Relaxed structures: BaPtIn2

Films of BaPtIn2 were cut with (001) or (110) faces. Each has the bulk's composition, and bare surfaces. The in-plane lattice was held at the bulk's, and all atoms relaxed.

BaPtIn2 (Cmcm), relaxed in r2SCAN (VASP):
{"group": "Cmcm", "cell": {"a": 4.546, "b": 11.817, "c": 8.061}, "sites": [["Ba", "4c", 0, 0.0501, 0.75], ["In", "8f", 0, 0.334, 0.5572], ["Pt", "4c", 0, 0.2249, 0.25]]}

BaPtIn2 (Cmcm), relaxed in PBEsol (VASP):
{"group": "Cmcm", "cell": {"a": 4.529, "b": 11.405, "c": 7.989}, "sites": [["Ba", "4c", 0, 0.0544, 0.75], ["In", "8f", 0, 0.3393, 0.556], ["Pt", "4c", 0, 0.2227, 0.25]]}

The (001) surface of BaPtIn2 (Cmcm), 12.0 Å film, relaxed in r2SCAN (VASP):
12
Lattice="6.3302 0.0678 0 -1.6778 4.2254 0 0 0 24.088" pbc="T T F"
In 3.658 1.453 6.561
Ba 0.587 0.233 7.817
Pt 2.237 3.334 8.029
In 3.652 1.45 9.602
In 0.973 2.832 10.469
Pt 2.516 0.999 12.044
Ba 4.136 4.088 12.044
In 0.973 2.832 13.619
In 3.652 1.45 14.486
Pt 2.237 3.334 16.059
Ba 0.587 0.233 16.271
In 3.658 1.453 17.527

The (001) surface of BaPtIn2 (Cmcm), 12.0 Å film, relaxed in PBEsol (VASP):
12
Lattice="6.1356 0.0001 0 -1.6713 4.2089 0 0 0 24.088" pbc="T T F"
In 3.561 1.414 6.586
Ba 0.592 0.235 7.885
Pt 2.133 3.283 8.057
In 3.58 1.421 9.629
In 0.849 2.773 10.475
Pt 2.389 0.949 12.044
Ba 3.911 3.989 12.044
In 0.849 2.773 13.613
In 3.58 1.421 14.459
Pt 2.133 3.283 16.031
Ba 0.592 0.235 16.203
In 3.561 1.414 17.502

The (110) surface of BaPtIn2 (Cmcm), 8.4 Å film, relaxed in r2SCAN (VASP):
16
Lattice="8.0608 0 0 0 6.3302 0 0 0 20.0657" pbc="T T F"
In 4.479 5.323 6.809
In 7.612 5.323 6.809
Ba 6.046 2.183 7.39
Pt 2.015 4.432 7.528
Ba 2.015 1.347 7.714
Pt 6.046 5.656 9.129
In 0.286 4.135 9.626
In 3.744 4.135 9.626
In 4.317 1.038 10.44
In 7.775 1.038 10.44
Pt 2.015 5.847 10.937
Ba 6.046 3.826 12.352
Pt 6.046 0.741 12.538
Ba 2.015 2.99 12.676
In 0.449 6.18 13.256
In 3.582 6.18 13.256

The (110) surface of BaPtIn2 (Cmcm), 8.4 Å film, relaxed in PBEsol (VASP):
16
Lattice="7.9895 0 0 0 6.1356 0 0 0 20.0657" pbc="T T F"
In 4.446 5.148 6.813
In 7.538 5.148 6.813
Ba 5.992 2.105 7.42
Pt 1.997 4.293 7.548
Ba 1.997 1.284 7.725
Pt 5.992 5.47 9.143
In 0.277 3.978 9.64
In 3.718 3.978 9.64
In 4.272 1.036 10.426
In 7.713 1.036 10.426
Pt 1.997 5.679 10.922
Ba 5.992 3.729 12.341
Pt 5.992 0.721 12.518
Ba 1.997 2.909 12.646
In 0.451 6.001 13.253
In 3.544 6.001 13.253
